Relaxed structures: W2MoSi6

Shear strain was applied to W2MoSi6 between [001] and [010]. The strain is the decrease of the right angle between them, in hundredths of a radian. Indices refer to the conventional cell of the ordered crystal (C222). On the hexagonal axes of the simpler crystal in which Mo and W aren't told apart, [001] is of the type <0001> and [010] is of the type <10-10>. Only the atoms relaxed in the strained cells.

W2MoSi6 (C222), +1.5% shear strain between [001] and [010], relaxed in PBEsol (VASP):
{"group": "C2", "cell": {"a": 7.934, "b": 4.576, "c": 6.593, "beta": 90.86}, "sites": [["Mo", "2b", 0, 0.5002, 0.5], ["Si", "4c", 0.0811, 0.2459, 0.8327], ["Si", "4c", 0.0826, 0.7524, 0.1674], ["Si", "4c", 0.1632, 0.0015, 0.5001], ["W", "4c", 0.25, 0.7501, 0.8331]]}

W2MoSi6 (C222), +3% shear strain between [001] and [010], relaxed in PBEsol (VASP):
{"group": "C2", "cell": {"a": 7.934, "b": 4.576, "c": 6.594, "beta": 91.72}, "sites": [["Mo", "2b", 0, 0.5003, 0.5], ["Si", "4c", 0.0803, 0.245, 0.8328], ["Si", "4c", 0.0833, 0.7516, 0.1675], ["Si", "4c", 0.1632, 0.003, 0.5003], ["W", "4c", 0.25, 0.7502, 0.833]]}

W2MoSi6 (C222), +4.5% shear strain between [001] and [010], relaxed in PBEsol (VASP):
{"group": "C2", "cell": {"a": 7.935, "b": 4.576, "c": 6.595, "beta": 92.58}, "sites": [["Mo", "2b", 0, 0.5005, 0.5], ["Si", "4c", 0.0796, 0.2442, 0.8328], ["Si", "4c", 0.0841, 0.7507, 0.1677], ["Si", "4c", 0.1633, 0.0045, 0.5004], ["W", "4c", 0.2499, 0.7503, 0.8329]]}
